Relaxed structures: VN

The crystal structure of VN was changed from rocksalt to WC type, P4/nmm or NiAs type. The composition was held, and the atoms and the lattice relaxed within each structure's symmetry.

VN (P4/nmm), relaxed in PBE (ABINIT):
{"group": "P4/nmm", "origin": 2, "cell": {"a": 2.875, "c": 4.232}, "sites": [["N", "2c", 0.25, 0.25, 0.7337], ["V", "2c", 0.25, 0.25, 0.2189]]}
